Relaxed structures: CaCuO2

In CaCuO2, one Ca atom in 8 was replaced by K or In. All runs used one cell of 32 atoms, in which the atoms and the lattice relaxed.

K substituting for Ca in CaCuO2 (P4/mmm), 1 in 8, relaxed in r2SCAN (VASP):
{"group": "I4/mmm", "cell": {"a": 7.663, "c": 12.964}, "sites": [["Ca", "2b", 0, 0, 0.5], ["Ca", "4c", 0, 0.5, 0], ["Ca", "4d", 0, 0.5, 0.25], ["Ca", "4e", 0, 0, 0.2492], ["Cu", "16m", 0.2495, 0.2495, 0.1269], ["K", "2a", 0, 0, 0], ["O", "16n", 0, 0.2477, 0.3785], ["O", "16n", 0, 0.2593, 0.1353]]}

K substituting for Ca in CaCuO2 (P4/mmm), 1 in 8, relaxed in PBEsol (VASP):
{"group": "I4/mmm", "cell": {"a": 7.628, "c": 12.895}, "sites": [["Ca", "2b", 0, 0, 0.5], ["Ca", "4c", 0, 0.5, 0], ["Ca", "4d", 0, 0.5, 0.25], ["Ca", "4e", 0, 0, 0.2495], ["Cu", "16m", 0.2493, 0.2493, 0.1268], ["K", "2a", 0, 0, 0], ["O", "16n", 0, 0.2472, 0.3786], ["O", "16n", 0, 0.2602, 0.1355]]}

In substituting for Ca in CaCuO2 (P4/mmm), 1 in 8, relaxed in r2SCAN (VASP):
{"group": "I4/mmm", "cell": {"a": 7.712, "c": 12.543}, "sites": [["Ca", "2b", 0, 0, 0.5], ["Ca", "4c", 0, 0.5, 0], ["Ca", "4d", 0, 0.5, 0.25], ["Ca", "4e", 0, 0, 0.2493], ["Cu", "16m", 0.2499, 0.2499, 0.3755], ["In", "2a", 0, 0, 0], ["O", "16n", 0, 0.2418, 0.117], ["O", "16n", 0, 0.2525, 0.3721]]}

In substituting for Ca in CaCuO2 (P4/mmm), 1 in 8, relaxed in PBEsol (VASP):
{"group": "I4/mmm", "cell": {"a": 7.677, "c": 12.484}, "sites": [["Ca", "2b", 0, 0, 0.5], ["Ca", "4c", 0, 0.5, 0], ["Ca", "4d", 0, 0.5, 0.25], ["Ca", "4e", 0, 0, 0.249], ["Cu", "16m", 0.2498, 0.2498, 0.3746], ["In", "2a", 0, 0, 0], ["O", "16n", 0, 0.2422, 0.1174], ["O", "16n", 0, 0.2525, 0.3721]]}
